Relaxed structures: PbSi5

Biaxial strain was applied to PbSi5 in the (010) plane. Positive strain is tensile. Indices refer to the conventional cell of the ordered crystal (C2/m). On the cubic axes of the simpler crystal in which Si and Pb aren't told apart, (010) is of the type {110}. The atoms and the rest of the lattice relaxed, so that the only stress is the imposed one.

PbSi5 (C2/m), +1% biaxial strain in the (010) plane, relaxed in PBEsol (VASP):
{"group": "C2/m", "cell": {"a": 17.716, "b": 3.966, "c": 8.082, "beta": 103.16}, "sites": [["Pb", "4i", 0.2099, 0.5, 0.2285], ["Si", "4i", 0.037, 0, 0.8918], ["Si", "4i", 0.0392, 0, 0.3963], ["Si", "4i", 0.1144, 0.5, 0.9217], ["Si", "4i", 0.1162, 0.5, 0.4436], ["Si", "4i", 0.1913, 0.5, 0.7218]]}

PbSi5 (C2/m), +2% biaxial strain in the (010) plane, relaxed in PBEsol (VASP):
{"group": "C2/m", "cell": {"a": 17.891, "b": 3.937, "c": 8.162, "beta": 103.16}, "sites": [["Pb", "4i", 0.2092, 0.5, 0.2282], ["Si", "4i", 0.0366, 0, 0.8913], ["Si", "4i", 0.0388, 0, 0.3963], ["Si", "4i", 0.1146, 0.5, 0.9212], ["Si", "4i", 0.1165, 0.5, 0.4444], ["Si", "4i", 0.1906, 0.5, 0.7216]]}

PbSi5 (C2/m), +3% biaxial strain in the (010) plane, relaxed in PBEsol (VASP):
{"group": "C2/m", "cell": {"a": 18.067, "b": 3.905, "c": 8.242, "beta": 103.16}, "sites": [["Pb", "4i", 0.2084, 0.5, 0.2278], ["Si", "4i", 0.0361, 0, 0.8907], ["Si", "4i", 0.0383, 0, 0.3964], ["Si", "4i", 0.1146, 0.5, 0.9204], ["Si", "4i", 0.1166, 0.5, 0.4453], ["Si", "4i", 0.1895, 0.5, 0.7212]]}

PbSi5 (C2/m), +3% biaxial strain in the (010) plane, other dimensions held, relaxed in PBEsol (VASP):
{"group": "C2/m", "cell": {"a": 18.067, "b": 3.99, "c": 8.242, "beta": 103.16}, "sites": [["Pb", "4i", 0.2095, 0.5, 0.2284], ["Si", "4i", 0.0367, 0, 0.8911], ["Si", "4i", 0.0389, 0, 0.3967], ["Si", "4i", 0.1145, 0.5, 0.9207], ["Si", "4i", 0.1164, 0.5, 0.4448], ["Si", "4i", 0.1905, 0.5, 0.7216]]}
